Relaxed structures: K2SiP2

In K2SiP2, one Si atom in 6 was replaced by Al, Ge or In. All runs used one cell of 30 atoms, in which the atoms and the lattice relaxed.

Al substituting for Si in K2SiP2 (Ibam), 1 in 6, relaxed in r2SCAN:
{"group": "C2", "cell": {"a": 9.225, "b": 12.996, "c": 14.02, "beta": 101.92}, "sites": [["Al", "2a", 0, 0.751, 0], ["K", "4c", 0.0235, 0.3985, 0.1371], ["K", "4c", 0.0255, 0.6023, 0.6369], ["K", "4c", 0.1425, 0.8977, 0.1941], ["K", "4c", 0.1443, 0.1022, 0.697], ["K", "4c", 0.1908, 0.895, 0.4699], ["K", "4c", 0.1935, 0.1042, 0.9703], ["P", "4c", 0.0275, 0.3438, 0.6378], ["P", "4c", 0.0295, 0.6542, 0.1473], ["P", "4c", 0.1389, 0.1558, 0.195], ["P", "4c", 0.1392, 0.844, 0.6924], ["P", "4c", 0.1931, 0.1535, 0.4716], ["P", "4c", 0.204, 0.8487, 0.9693], ["Si", "2b", 0, 0.2483, 0.5], ["Si", "4c", 0.1652, 0.7509, 0.8337], ["Si", "4c", 0.1665, 0.2494, 0.3334]]}

Al substituting for Si in K2SiP2 (Ibam), 1 in 6, relaxed in PBEsol:
{"group": "C2", "cell": {"a": 9.161, "b": 12.87, "c": 13.95, "beta": 102.26}, "sites": [["Al", "2a", 0, 0.7509, 0], ["K", "4c", 0.0243, 0.3983, 0.1371], ["K", "4c", 0.0258, 0.6026, 0.6373], ["K", "4c", 0.1421, 0.8974, 0.1937], ["K", "4c", 0.1438, 0.1025, 0.6967], ["K", "4c", 0.1912, 0.8946, 0.4701], ["K", "4c", 0.194, 0.1046, 0.9705], ["P", "4c", 0.0286, 0.3452, 0.6383], ["P", "4c", 0.0309, 0.653, 0.1481], ["P", "4c", 0.1379, 0.1545, 0.1945], ["P", "4c", 0.1381, 0.8453, 0.6918], ["P", "4c", 0.1942, 0.1521, 0.4721], ["P", "4c", 0.2053, 0.85, 0.9699], ["Si", "2b", 0, 0.2483, 0.5], ["Si", "4c", 0.1652, 0.7509, 0.8336], ["Si", "4c", 0.1664, 0.2494, 0.3334]]}

Ge substituting for Si in K2SiP2 (Ibam), 1 in 6, relaxed in r2SCAN:
{"group": "C2", "cell": {"a": 9.21, "b": 12.99, "c": 14.063, "beta": 102.52}, "sites": [["Ge", "2a", 0, 0.7507, 0], ["K", "4c", 0.0223, 0.396, 0.1386], ["K", "4c", 0.0258, 0.6035, 0.6356], ["K", "4c", 0.1404, 0.8962, 0.1963], ["K", "4c", 0.143, 0.1032, 0.6953], ["K", "4c", 0.1912, 0.8955, 0.4704], ["K", "4c", 0.1919, 0.1054, 0.9708], ["P", "4c", 0.0245, 0.6528, 0.1428], ["P", "4c", 0.0276, 0.3456, 0.6378], ["P", "4c", 0.1384, 0.1539, 0.1962], ["P", "4c", 0.1418, 0.8458, 0.6933], ["P", "4c", 0.1926, 0.1535, 0.4718], ["P", "4c", 0.1983, 0.8485, 0.9685], ["Si", "2b", 0, 0.2496, 0.5], ["Si", "4c", 0.1652, 0.2497, 0.3342], ["Si", "4c", 0.169, 0.7502, 0.8311]]}

Ge substituting for Si in K2SiP2 (Ibam), 1 in 6, relaxed in PBEsol:
{"group": "C2", "cell": {"a": 9.144, "b": 12.874, "c": 13.995, "beta": 102.91}, "sites": [["Ge", "2a", 0, 0.7507, 0], ["K", "4c", 0.0225, 0.3955, 0.1387], ["K", "4c", 0.0261, 0.604, 0.6358], ["K", "4c", 0.14, 0.8958, 0.1964], ["K", "4c", 0.1427, 0.1038, 0.6951], ["K", "4c", 0.1915, 0.8951, 0.4707], ["K", "4c", 0.192, 0.1058, 0.971], ["P", "4c", 0.025, 0.6511, 0.1432], ["P", "4c", 0.0283, 0.3473, 0.6381], ["P", "4c", 0.1378, 0.1521, 0.1959], ["P", "4c", 0.1413, 0.8475, 0.6931], ["P", "4c", 0.1932, 0.1518, 0.4721], ["P", "4c", 0.199, 0.8502, 0.9687], ["Si", "2b", 0, 0.2496, 0.5], ["Si", "4c", 0.1652, 0.2497, 0.3341], ["Si", "4c", 0.1691, 0.7502, 0.8311]]}

In substituting for Si in K2SiP2 (Ibam), 1 in 6, relaxed in r2SCAN:
{"group": "C2", "cell": {"a": 9.305, "b": 12.997, "c": 14.234, "beta": 102.9}, "sites": [["In", "2a", 0, 0.7534, 0], ["K", "4c", 0.0153, 0.399, 0.1394], ["K", "4c", 0.0291, 0.601, 0.633], ["K", "4c", 0.1363, 0.8986, 0.1993], ["K", "4c", 0.1492, 0.1006, 0.697], ["K", "4c", 0.1904, 0.8933, 0.4702], ["K", "4c", 0.1923, 0.1068, 0.9729], ["P", "4c", 0.022, 0.6526, 0.158], ["P", "4c", 0.0309, 0.3419, 0.6363], ["P", "4c", 0.1331, 0.1563, 0.198], ["P", "4c", 0.1447, 0.843, 0.6874], ["P", "4c", 0.1909, 0.1519, 0.4718], ["P", "4c", 0.2149, 0.8548, 0.9599], ["Si", "2b", 0, 0.2464, 0.5], ["Si", "4c", 0.1618, 0.2484, 0.3355], ["Si", "4c", 0.1719, 0.7519, 0.8279]]}

In substituting for Si in K2SiP2 (Ibam), 1 in 6, relaxed in PBEsol:
{"group": "C2", "cell": {"a": 9.239, "b": 12.868, "c": 14.165, "beta": 103.22}, "sites": [["In", "2a", 0, 0.7533, 0], ["K", "4c", 0.0162, 0.3987, 0.1391], ["K", "4c", 0.0292, 0.6015, 0.6336], ["K", "4c", 0.1359, 0.8982, 0.1996], ["K", "4c", 0.1488, 0.101, 0.6967], ["K", "4c", 0.1907, 0.893, 0.4707], ["K", "4c", 0.1921, 0.1069, 0.9731], ["P", "4c", 0.0232, 0.6515, 0.1583], ["P", "4c", 0.0321, 0.3434, 0.6368], ["P", "4c", 0.1321, 0.1549, 0.1975], ["P", "4c", 0.1437, 0.8444, 0.687], ["P", "4c", 0.192, 0.1506, 0.4722], ["P", "4c", 0.2159, 0.8557, 0.9606], ["Si", "2b", 0, 0.2464, 0.5], ["Si", "4c", 0.1617, 0.2485, 0.3355], ["Si", "4c", 0.1719, 0.7518, 0.8279]]}
